Relaxed structures from a DFT study of interstitial Ag in ZnInGaO4 (R3m)

They can include metastable forms and reference structures, such as a clean host or a free molecule. Learned potentials proposed many of the starting structures, and made any amorphous part.

A periodic cell (AgGa9In9O36Zn9, charge +1), relaxed in r2SCAN:
64
Lattice="-4.966 -8.6013 0 4.966 -8.6013 0 -1.6553 -4.7785 8.5883" pbc="T T T"
Zn 1.548 -14.508 0.197
Zn 3.409 -11.293 0.205
O -1.653 -12.399 0.509
O -0.024 -9.581 0.51
O -1.636 -6.717 0.547
O 1.62 -6.674 0.54
O -0.133 -15.365 0.578
O 1.618 -12.412 0.571
O -3.368 -9.529 0.554
O 3.301 -9.409 0.581
O 0.032 -3.837 0.55
O 1.634 -14.354 2.41
O 3.309 -11.448 2.407
Ga -0.063 -15.247 2.494
O -1.701 -14.305 2.47
Ga -1.662 -12.406 2.487
Ga 1.635 -12.419 2.511
O -3.312 -11.454 2.495
O -0.015 -11.463 2.513
Ga -3.316 -9.558 2.489
Ga -0.023 -9.565 2.488
Ga 3.238 -9.53 2.496
O -1.672 -8.612 2.493
O 1.602 -8.583 2.473
Ga -1.651 -6.7 2.507
Ga 1.629 -6.679 2.506
O -0.013 -5.731 2.518
Ga 0.008 -3.829 2.508
O -0.041 -17.184 2.675
O 0.013 -15.157 4.428
O -4.997 -12.413 4.426
O -1.664 -12.434 4.447
O 1.658 -12.431 4.432
O -0.001 -9.553 4.449
O 3.193 -9.645 4.428
O -1.683 -6.676 4.427
O -3.292 -15.306 4.455
O -3.32 -9.555 4.465
In -0.145 -17.127 5.032
In 1.66 -14.293 5.546
In -3.319 -11.538 5.476
In -0.016 -11.466 5.49
In 3.271 -11.501 5.546
In -1.603 -8.564 5.479
In -0.005 -5.734 5.485
In -1.668 -14.316 5.557
In 1.629 -8.605 5.556
O -1.585 -16.292 6.501
O -3.321 -13.421 6.585
O -0.009 -13.356 6.591
O -1.67 -10.508 6.563
O 1.625 -10.522 6.59
O 0.029 -7.621 6.583
O -1.645 -4.786 6.555
O -5.027 -10.903 6.735
O -2.99 -7.393 6.747
Ag -3.873 -9.227 7.176
Zn -1.654 -16.253 8.492
Zn -3.329 -13.394 8.544
Zn -1.654 -10.522 8.546
Zn 1.591 -10.492 8.55
Zn -0.001 -7.63 8.541
Zn -1.665 -4.78 8.475
Zn -0.056 -13.341 8.551

A periodic cell (AgGa9In9O36Zn9, charge +1), relaxed in r2SCAN:
64
Lattice="-4.966 -8.6013 0 4.966 -8.6013 0 -1.6553 -4.7785 8.5883" pbc="T T T"
Zn -0.025 -17.179 0.041
Zn -0.041 -11.473 0.025
Zn 3.14 -11.306 0.015
Zn 3.29 -5.738 0.003
O -0.023 -15.268 0.565
O -1.699 -12.422 0.581
O 1.628 -12.411 0.553
O -3.315 -9.506 0.625
O -0.052 -9.524 0.587
O 3.286 -9.484 0.632
O -1.796 -6.837 0.583
O 1.732 -6.826 0.589
O -0.005 -3.153 0.761
O -0.017 -5.667 2.341
O -0.018 -17.2 2.523
Ga -0.02 -15.292 2.533
O -1.683 -14.347 2.509
O 1.625 -14.311 2.488
O -0.023 -11.462 2.49
Ga -1.68 -6.632 2.51
Ga -1.67 -12.439 2.551
Ga 1.622 -12.415 2.553
O 3.222 -11.436 2.612
Ga -0.018 -9.561 2.559
Ga -3.336 -9.544 2.564
Ga 3.281 -9.536 2.593
O 1.608 -8.603 2.599
Ga 1.625 -6.681 2.555
Ga -0.037 -3.747 2.562
O -3.28 -11.446 2.693
O -1.659 -8.572 2.682
O -1.653 -6.55 4.437
O -1.666 -18.131 4.535
O -3.377 -15.27 4.482
O -0.01 -15.3 4.486
O -1.627 -12.479 4.477
O -5.033 -12.447 4.484
O 1.628 -12.437 4.507
O -0.029 -9.605 4.524
O -3.347 -9.532 4.525
In -1.675 -8.488 5.237
In -3.356 -11.506 5.416
In -1.678 -14.356 5.523
In 0.008 -11.52 5.537
In -0.026 -17.191 5.608
In 1.63 -14.311 5.558
In 3.279 -11.457 5.577
In 1.63 -8.595 5.553
In -0.032 -5.7 5.593
O -1.699 -16.227 6.646
O -3.327 -13.389 6.589
O -0.036 -13.422 6.633
O -1.709 -10.871 6.621
O -4.961 -10.527 6.605
O 1.611 -10.503 6.63
O -3.309 -7.608 6.598
O -0.048 -7.629 6.58
O -1.687 -4.766 6.659
Ag -1.734 -9.262 7.852
Zn -3.391 -13.498 8.509
Zn -1.681 -11.524 8.532
Zn -0.039 -19.105 8.563
Zn -4.849 -16.118 8.565
Zn 0.018 -13.509 8.564

A periodic cell (AgGa9In9O36Zn9, charge +1), relaxed in r2SCAN:
64
Lattice="-4.966 -8.6013 0 4.966 -8.6013 0 -1.6553 -4.7785 8.5883" pbc="T T T"
Zn -1.872 -8.66 0.141
Zn 1.884 -8.634 0.197
O -0.053 -15.304 0.529
O -1.658 -12.451 0.526
O 1.615 -12.416 0.508
O -1.69 -6.7 0.515
O 1.663 -6.647 0.542
O -0.015 -3.832 0.544
O -3.432 -9.655 0.587
O 3.435 -9.651 0.599
O -0.021 -9.595 0.562
O 1.637 -14.343 2.43
O -1.696 -8.628 2.431
O 1.679 -8.629 2.406
O -0.001 -17.194 2.543
Ga 0.001 -15.305 2.48
Ga -1.666 -12.431 2.478
Ga 1.642 -12.434 2.474
O -3.32 -11.51 2.533
O -0.02 -11.486 2.531
O 3.296 -11.497 2.495
Ga -3.352 -9.597 2.541
Ga -0.013 -9.572 2.504
Ga -1.688 -6.705 2.494
Ga 1.612 -6.704 2.468
O -0.038 -5.755 2.462
Ga -0.024 -3.844 2.502
O -1.676 -14.356 2.611
Ga 3.346 -9.597 2.557
O -4.998 -12.449 4.437
O 1.669 -12.448 4.415
O -0.012 -9.527 4.428
O 1.538 -6.754 4.403
O -1.694 -6.73 4.43
O -1.672 -18.151 4.473
O 0.049 -15.287 4.452
O -1.665 -12.441 4.48
O -3.323 -9.565 4.467
In -1.721 -14.448 5.172
In 0.052 -11.445 5.422
In -0.011 -17.198 5.543
In 1.676 -14.343 5.53
In -3.386 -11.461 5.475
In 3.296 -11.485 5.517
In -1.677 -8.609 5.53
In 1.629 -8.604 5.547
In -0.075 -5.764 5.491
O -1.683 -16.164 6.525
O 1.656 -10.481 6.548
O -3.57 -13.364 6.627
O -5.003 -10.498 6.583
O -1.663 -10.504 6.57
O -3.326 -7.657 6.59
O -0.03 -7.66 6.585
O -1.648 -4.782 6.574
O 0.396 -13.203 6.738
Ag -1.613 -12.85 7.299
Zn -0.038 -19.115 8.549
Zn -1.676 -16.24 8.504
Zn 1.646 -10.52 8.487
Zn -3.326 -7.686 8.548
Zn -0.026 -7.696 8.54
Zn -1.663 -4.781 8.518
Zn -1.686 -10.472 8.575

A periodic cell (AgGa9In9O36Zn9, charge +3, net moment 2 μB), relaxed in HSE06:
64
Lattice="-4.966 -8.6013 0 4.966 -8.6013 0 -1.6553 -4.7785 8.5883" pbc="T T T"
Zn 0.021 -11.485 0.004
Zn -1.681 -14.028 0.203
Zn -4.69 -8.753 0.204
Zn 1.389 -8.757 0.2
O -0.048 -15.322 0.509
O 3.313 -9.502 0.507
O 1.699 -6.718 0.488
O 1.65 -12.422 0.589
O -1.666 -6.696 0.572
O 0.002 -3.817 0.572
O -1.652 -12.248 0.67
O -0.15 -9.65 0.669
O -3.16 -9.645 0.687
O -1.66 -14.321 2.436
O 1.642 -8.606 2.435
O 0.01 -17.208 2.463
O 1.623 -14.357 2.516
Ga 1.656 -12.424 2.545
O 3.314 -11.43 2.512
Ga -1.646 -6.692 2.536
O 0.035 -5.755 2.46
Ga 0.007 -3.831 2.536
Ga -0.021 -15.298 2.584
Ga -1.664 -12.387 2.623
O -3.325 -11.483 2.638
Ga -3.27 -9.58 2.645
Ga -0.037 -9.568 2.623
Ga 3.308 -9.536 2.585
O -1.649 -8.582 2.638
Ga 1.663 -6.696 2.579
O 0.012 -11.475 2.681
O -1.682 -18.117 4.509
O -3.29 -15.305 4.487
O -0.051 -15.29 4.509
O -4.985 -12.471 4.499
O -1.665 -12.486 4.546
O 1.684 -12.44 4.527
O 0.049 -9.519 4.546
O -1.624 -6.651 4.5
O -3.331 -9.546 4.551
In -0.04 -11.446 5.441
In 1.655 -14.389 5.453
In 3.357 -11.442 5.454
In 0.024 -5.748 5.545
In -0.001 -17.202 5.615
In -1.685 -14.355 5.593
In -3.321 -11.473 5.582
In -1.657 -8.591 5.583
In 1.657 -8.568 5.592
O -1.662 -16.243 6.642
O -3.327 -13.391 6.628
O -4.994 -10.526 6.61
O -1.643 -10.52 6.595
O -3.313 -7.615 6.611
O 0.002 -7.626 6.628
O 0.056 -13.353 6.7
O 1.655 -10.575 6.702
O -1.701 -4.749 6.719
Ag 1.66 -12.426 7.804
Zn -3.318 -13.36 8.585
Zn -4.95 -10.502 8.573
Zn -1.688 -10.499 8.559
Zn -3.309 -7.668 8.574
Zn -0.024 -7.648 8.585

A periodic cell (AgGa9In9O36Zn9, charge +2, net moment 1 μB), relaxed in HSE06:
64
Lattice="-4.966 -8.6013 0 4.966 -8.6013 0 -1.6553 -4.7785 8.5883" pbc="T T T"
Zn -0.196 -11.694 0.119
Zn 1.735 -8.307 0.102
Zn -1.459 -2.998 0.176
O 0.083 -9.604 0.408
O -0.003 -15.295 0.535
O 1.655 -12.477 0.529
O -3.304 -9.557 0.518
O 3.332 -9.544 0.511
O -1.649 -6.7 0.521
O -1.795 -12.505 0.599
O 1.656 -6.522 0.6
O 0.118 -3.892 0.599
O -0.016 -11.478 2.389
O 3.332 -11.479 2.406
O -1.601 -8.633 2.399
O 1.657 -8.578 2.386
O 0.009 -17.205 2.519
Ga 0.004 -15.295 2.499
O 1.662 -14.353 2.53
Ga 1.659 -12.439 2.499
Ga -3.288 -9.553 2.483
Ga 0.032 -9.573 2.498
Ga 3.318 -9.555 2.496
Ga -1.645 -6.713 2.486
O -1.639 -14.343 2.587
Ga -1.691 -12.433 2.553
O -3.311 -11.446 2.555
Ga 1.648 -6.652 2.554
O -0.018 -5.745 2.56
Ga 0.035 -3.842 2.566
O -1.703 -18.171 4.42
O 1.649 -12.373 4.418
O 0.017 -9.561 4.424
O -3.276 -9.518 4.448
O -3.324 -15.322 4.475
O -0.004 -15.289 4.495
O -4.976 -12.416 4.48
O -1.637 -12.387 4.47
O -1.668 -6.737 4.452
In -0.021 -17.252 5.39
In -1.695 -14.303 5.427
In 1.686 -14.287 5.39
In -3.313 -11.452 5.52
In 3.305 -11.462 5.532
In 0 -11.429 5.518
In -1.643 -8.605 5.508
In 1.629 -8.612 5.522
In -0.012 -5.736 5.521
O -3.303 -13.38 6.549
O -4.973 -10.49 6.545
O -1.678 -4.781 6.544
O -1.683 -16.294 6.603
O 0.028 -13.304 6.592
O -1.666 -10.481 6.569
O 1.654 -10.503 6.575
O -0.025 -7.647 6.57
O -3.38 -7.605 6.65
Ag -0.022 -15.275 7.673
Zn -3.3 -13.388 8.517
Zn -4.958 -10.556 8.512
Zn -1.682 -10.515 8.526
Zn 1.679 -10.525 8.527
Zn -0.011 -7.623 8.528
Zn -1.626 -4.773 8.51

A periodic cell (AgGa9In9O36Zn9, charge +1), relaxed in HSE06:
64
Lattice="-4.966 -8.6013 0 4.966 -8.6013 0 -1.6553 -4.7785 8.5883" pbc="T T T"
Zn -0.176 -11.572 0.118
Zn 1.658 -8.397 0.114
Zn -1.472 -2.969 0.119
O -0.002 -15.29 0.536
O 1.655 -12.458 0.541
O -3.319 -9.559 0.527
O -0.022 -9.543 0.529
O 3.341 -9.539 0.541
O -1.658 -6.682 0.527
O -1.755 -12.491 0.583
O 1.664 -6.571 0.582
O 0.105 -3.883 0.583
O -0.016 -11.478 2.427
O 3.337 -11.482 2.424
O 1.657 -8.58 2.429
O 0.01 -17.192 2.529
Ga 0.006 -15.293 2.501
O 1.652 -14.347 2.529
Ga -1.682 -12.436 2.539
Ga 1.659 -12.431 2.495
O -3.308 -11.457 2.527
Ga -3.304 -9.557 2.493
Ga -0.007 -9.552 2.489
Ga 3.32 -9.555 2.495
O -1.656 -8.599 2.479
Ga -1.652 -6.693 2.492
Ga 1.654 -6.66 2.538
O -0.007 -5.741 2.525
O -1.635 -14.346 2.57
Ga 0.032 -3.84 2.551
O -1.678 -18.178 4.422
O 1.661 -12.394 4.422
O -3.293 -9.565 4.444
O 0.013 -9.564 4.421
O -1.639 -6.699 4.443
O -3.324 -15.303 4.46
O 0.005 -15.293 4.506
O -4.968 -12.423 4.475
O -1.65 -12.406 4.461
In 0.002 -17.254 5.423
In -1.695 -14.312 5.445
In 1.703 -14.31 5.424
In -3.308 -11.461 5.529
In 3.309 -11.466 5.526
In 0.003 -11.44 5.505
In -1.634 -8.612 5.491
In 1.633 -8.616 5.503
In -0.005 -5.738 5.53
O -1.745 -16.311 6.581
O -3.308 -13.38 6.564
O 0.014 -13.27 6.582
O -4.974 -10.5 6.558
O -1.652 -10.508 6.566
O 1.657 -10.512 6.564
O -3.216 -7.696 6.583
O -0.001 -7.648 6.566
O -1.668 -4.775 6.559
Ag 0.003 -15.295 7.535
Zn -3.327 -13.37 8.538
Zn -4.969 -10.525 8.527
Zn -1.67 -10.518 8.525
Zn 1.675 -10.524 8.518
Zn -0.002 -7.631 8.523
Zn -1.645 -4.769 8.528

A periodic cell (AgGa9In9O36Zn9, net moment 1 μB), relaxed in HSE06:
64
Lattice="-4.966 -8.6013 0 4.966 -8.6013 0 -1.6553 -4.7785 8.5883" pbc="T T T"
Zn -0.177 -11.577 0.113
Zn 1.662 -8.393 0.11
Zn -1.47 -2.97 0.114
O -0.001 -15.29 0.54
O 1.656 -12.465 0.541
O -3.318 -9.56 0.527
O -0.025 -9.542 0.53
O 3.346 -9.537 0.541
O -1.658 -6.682 0.527
O -1.759 -12.494 0.582
O 1.664 -6.566 0.581
O 0.109 -3.885 0.581
O -0.018 -11.478 2.425
O 3.337 -11.482 2.42
O 1.656 -8.579 2.427
O 0.011 -17.192 2.528
Ga 0.005 -15.293 2.508
O 1.653 -14.347 2.528
Ga -1.684 -12.437 2.536
Ga 1.66 -12.433 2.493
O -3.31 -11.456 2.525
Ga -3.307 -9.557 2.494
Ga -0.008 -9.55 2.485
Ga 3.322 -9.554 2.493
O -1.66 -8.597 2.481
Ga -1.653 -6.691 2.494
Ga 1.654 -6.657 2.536
O -0.009 -5.739 2.523
Ga 0.031 -3.84 2.546
O -1.637 -14.344 2.566
O -1.679 -18.181 4.42
O 1.663 -12.39 4.42
O -3.294 -9.567 4.443
O 0.014 -9.564 4.418
O -1.638 -6.698 4.443
O -3.326 -15.303 4.458
O 0.004 -15.293 4.505
O -4.97 -12.421 4.472
O -1.651 -12.404 4.458
In 0.002 -17.257 5.433
In 1.704 -14.308 5.434
In -1.696 -14.311 5.457
In -3.307 -11.459 5.532
In 3.306 -11.465 5.531
In 0.004 -11.442 5.507
In -1.637 -8.611 5.49
In 1.635 -8.616 5.505
In -0.006 -5.739 5.533
O -1.752 -16.319 6.586
O -3.312 -13.377 6.566
O 0.017 -13.259 6.588
O -4.974 -10.507 6.561
O -1.649 -10.506 6.565
O 1.656 -10.511 6.564
O -3.208 -7.701 6.587
O -0.001 -7.652 6.564
O -1.663 -4.772 6.561
Ag 0.004 -15.295 7.535
Zn -3.328 -13.37 8.539
Zn -4.968 -10.527 8.527
Zn -1.67 -10.519 8.522
Zn 1.677 -10.525 8.517
Zn -0.001 -7.631 8.521
Zn -1.643 -4.769 8.528

A periodic cell (AgGa9In9O36Zn9, charge +3, net moment 2 μB), relaxed in DD-RSH-CAM:
64
Lattice="-4.966 -8.6013 0 4.966 -8.6013 0 -1.6553 -4.7785 8.5883" pbc="T T T"
Zn 0.011 -11.477 0.008
Zn -1.664 -8.59 0
Zn 1.639 -2.865 0
Zn -1.674 -14.051 0.226
Zn -4.714 -8.743 0.23
Zn 1.405 -8.74 0.224
O -0.064 -15.329 0.511
O 3.311 -9.484 0.51
O 1.712 -6.725 0.491
O 1.646 -12.42 0.597
O -1.665 -6.699 0.581
O 0.003 -3.813 0.581
O -1.655 -12.262 0.677
O -3.173 -9.637 0.695
O -0.14 -9.641 0.677
O -1.659 -14.323 2.449
O 1.643 -8.606 2.449
O 0.007 -17.207 2.477
O 1.622 -14.359 2.515
Ga 1.654 -12.424 2.544
O 3.314 -11.429 2.513
Ga -1.646 -6.694 2.535
O 0.036 -5.756 2.462
Ga 0.008 -3.83 2.535
Ga -0.02 -15.298 2.593
Ga -1.664 -12.387 2.625
O -3.323 -11.484 2.637
Ga -3.27 -9.581 2.648
Ga -0.037 -9.569 2.625
Ga 3.307 -9.537 2.594
O -1.649 -8.584 2.636
Ga 1.663 -6.696 2.578
O 0.008 -11.473 2.671
O -1.684 -18.118 4.514
O -3.289 -15.305 4.481
O -0.051 -15.288 4.514
O -4.985 -12.475 4.5
O -1.662 -12.486 4.547
O 1.685 -12.442 4.518
O -3.329 -9.547 4.548
O 0.049 -9.521 4.547
O -1.622 -6.649 4.5
In 1.657 -14.389 5.446
In -0.035 -11.449 5.438
In 3.358 -11.444 5.446
In 0.029 -5.752 5.527
In 0 -17.203 5.615
In -1.687 -14.358 5.579
In -3.323 -11.473 5.579
In -1.658 -8.589 5.58
In 1.658 -8.563 5.579
O -1.667 -16.24 6.628
O -3.326 -13.398 6.613
O -4.991 -10.524 6.598
O -1.646 -10.518 6.581
O -3.313 -7.618 6.599
O 0.008 -7.623 6.613
O 0.076 -13.343 6.69
O 1.658 -10.597 6.691
O -1.721 -4.738 6.711
Ag 1.66 -12.426 7.789
Zn -4.952 -10.504 8.574
Zn -1.684 -10.498 8.56
Zn -3.311 -7.664 8.575

A periodic cell (AgGa9In9O36Zn9, charge +2, net moment 1 μB), relaxed in DD-RSH-CAM:
64
Lattice="-4.966 -8.6013 0 4.966 -8.6013 0 -1.6553 -4.7785 8.5883" pbc="T T T"
Zn -0.187 -11.682 0.134
Zn 1.729 -8.32 0.114
Zn -1.47 -2.994 0.197
O 0.098 -9.613 0.408
O -0.007 -15.294 0.541
O 1.655 -12.465 0.539
O -3.305 -9.56 0.526
O 3.317 -9.553 0.517
O -1.647 -6.698 0.529
O -1.784 -12.499 0.607
O 1.657 -6.535 0.608
O 0.109 -3.887 0.609
O -0.016 -11.477 2.394
O 3.332 -11.479 2.412
O -1.601 -8.634 2.399
O 1.656 -8.579 2.391
O 0.007 -17.206 2.513
Ga 0.003 -15.295 2.498
O 1.661 -14.352 2.525
Ga 1.658 -12.438 2.504
Ga -3.288 -9.554 2.485
Ga 0.031 -9.573 2.503
Ga 3.315 -9.555 2.499
Ga -1.645 -6.713 2.489
O -1.641 -14.341 2.584
Ga -1.69 -12.431 2.555
O -3.31 -11.446 2.553
Ga 1.647 -6.653 2.557
O -0.017 -5.745 2.559
Ga 0.036 -3.842 2.57
O -1.699 -18.168 4.42
O 1.649 -12.377 4.419
O 0.02 -9.562 4.424
O -3.277 -9.515 4.448
O -3.322 -15.321 4.474
O -0.004 -15.289 4.488
O -4.974 -12.417 4.479
O -1.637 -12.388 4.469
O -1.671 -6.737 4.454
In -0.02 -17.251 5.38
In -1.694 -14.302 5.412
In 1.684 -14.288 5.381
In -3.312 -11.451 5.515
In 3.306 -11.462 5.525
In 0.001 -11.43 5.514
In -1.638 -8.608 5.495
In 1.631 -8.611 5.518
In -0.011 -5.737 5.516
O -3.302 -13.38 6.536
O -4.972 -10.49 6.532
O -1.677 -4.781 6.531
O -1.668 -16.287 6.597
O 0.029 -13.313 6.582
O -1.665 -10.479 6.561
O 1.655 -10.503 6.565
O -0.025 -7.65 6.561
O -3.402 -7.594 6.651
Ag -0.021 -15.277 7.663
Zn -3.297 -13.39 8.52
Zn -4.958 -10.55 8.515
Zn -1.674 -10.511 8.533
Zn 1.671 -10.52 8.532
Zn -0.01 -7.631 8.534
Zn -1.632 -4.777 8.513

A periodic cell (AgGa9In9O36Zn9, charge +1), relaxed in DD-RSH-CAM:
64
Lattice="-4.966 -8.6013 0 4.966 -8.6013 0 -1.6553 -4.7785 8.5883" pbc="T T T"
Zn -0.168 -11.568 0.128
Zn 1.659 -8.406 0.125
Zn -1.48 -2.965 0.129
O -0.003 -15.289 0.543
O -3.318 -9.561 0.536
O -0.016 -9.547 0.542
O -1.656 -6.682 0.536
O -1.747 -12.486 0.592
O 1.655 -12.453 0.55
O 3.336 -9.542 0.551
O 1.664 -6.58 0.592
O 0.098 -3.878 0.591
O -0.016 -11.478 2.43
O 3.336 -11.482 2.426
O 1.657 -8.581 2.431
O 0.01 -17.193 2.526
Ga 0.006 -15.293 2.502
O 1.653 -14.347 2.525
Ga -1.681 -12.435 2.541
Ga 1.659 -12.431 2.498
O -3.308 -11.458 2.526
Ga -3.303 -9.557 2.495
Ga -0.007 -9.552 2.497
Ga 3.319 -9.555 2.499
O -1.655 -8.6 2.478
Ga -1.651 -6.694 2.495
Ga 1.653 -6.661 2.54
O -0.007 -5.74 2.524
O -1.636 -14.345 2.568
Ga 0.031 -3.84 2.552
O -1.676 -18.177 4.421
O 1.661 -12.396 4.421
O -3.295 -9.564 4.443
O 0.012 -9.564 4.425
O -1.64 -6.699 4.442
O -3.324 -15.302 4.458
O 0.005 -15.293 4.503
O -4.967 -12.423 4.472
O -1.651 -12.407 4.459
In 0.002 -17.255 5.412
In -1.696 -14.312 5.432
In 1.703 -14.31 5.413
In -3.309 -11.46 5.522
In 3.309 -11.467 5.519
In 0.002 -11.442 5.504
In -1.637 -8.611 5.491
In 1.634 -8.615 5.503
In -0.005 -5.738 5.522
O -4.974 -10.5 6.546
O -1.668 -4.775 6.547
O -1.736 -16.304 6.569
O -3.308 -13.38 6.551
O 0.012 -13.281 6.57
O -1.653 -10.508 6.558
O 1.658 -10.513 6.555
O -3.225 -7.691 6.572
O -0.002 -7.647 6.558
Ag 0.003 -15.294 7.536
Zn -3.323 -13.372 8.541
Zn -4.968 -10.522 8.53
Zn -1.665 -10.515 8.531
Zn 1.67 -10.521 8.523
Zn -0.002 -7.636 8.53
Zn -1.646 -4.771 8.53

A periodic cell (AgGa9In9O36Zn9, net moment 1 μB), relaxed in DD-RSH-CAM:
64
Lattice="-4.966 -8.6013 0 4.966 -8.6013 0 -1.6553 -4.7785 8.5883" pbc="T T T"
Zn -0.168 -11.57 0.124
Zn 1.661 -8.405 0.122
Zn -1.481 -2.965 0.125
O -0.004 -15.289 0.544
O -3.317 -9.561 0.536
O -0.019 -9.545 0.546
O -1.655 -6.682 0.536
O -1.749 -12.487 0.591
O 1.655 -12.457 0.554
O 3.34 -9.54 0.554
O 1.664 -6.577 0.591
O 0.099 -3.879 0.59
O -0.019 -11.479 2.43
O 3.337 -11.482 2.424
O 1.656 -8.578 2.431
O 0.011 -17.193 2.523
Ga 0.005 -15.293 2.505
O 1.653 -14.347 2.523
Ga -1.683 -12.435 2.54
Ga 1.659 -12.432 2.498
O -3.31 -11.457 2.523
Ga -3.305 -9.557 2.496
Ga -0.008 -9.551 2.495
Ga 3.32 -9.554 2.498
O -1.659 -8.598 2.482
Ga -1.652 -6.693 2.496
Ga 1.652 -6.659 2.539
O -0.008 -5.738 2.522
Ga 0.031 -3.839 2.55
O -1.639 -14.344 2.562
O -1.675 -18.179 4.42
O 1.664 -12.395 4.42
O -3.296 -9.567 4.443
O 0.012 -9.563 4.424
O -1.639 -6.696 4.443
O -3.326 -15.3 4.456
O 0.004 -15.293 4.499
O -4.968 -12.422 4.469
O -1.654 -12.406 4.456
In 0.001 -17.255 5.42
In -1.695 -14.312 5.44
In 1.702 -14.31 5.42
In -3.309 -11.462 5.527
In 3.31 -11.467 5.522
In 0.004 -11.441 5.506
In -1.634 -8.613 5.494
In 1.634 -8.617 5.505
In -0.004 -5.737 5.528
O -4.973 -10.504 6.548
O -1.665 -4.774 6.548
O -1.747 -16.315 6.571
O -3.308 -13.38 6.553
O 0.015 -13.266 6.572
O -1.652 -10.51 6.558
O 1.66 -10.514 6.556
O -3.213 -7.699 6.574
O 0 -7.647 6.557
Ag 0.002 -15.293 7.528
Zn -3.322 -13.373 8.541
Zn -4.967 -10.523 8.53
Zn -1.664 -10.515 8.528
Zn 1.669 -10.52 8.521
Zn -0.001 -7.636 8.527
Zn -1.646 -4.771 8.53
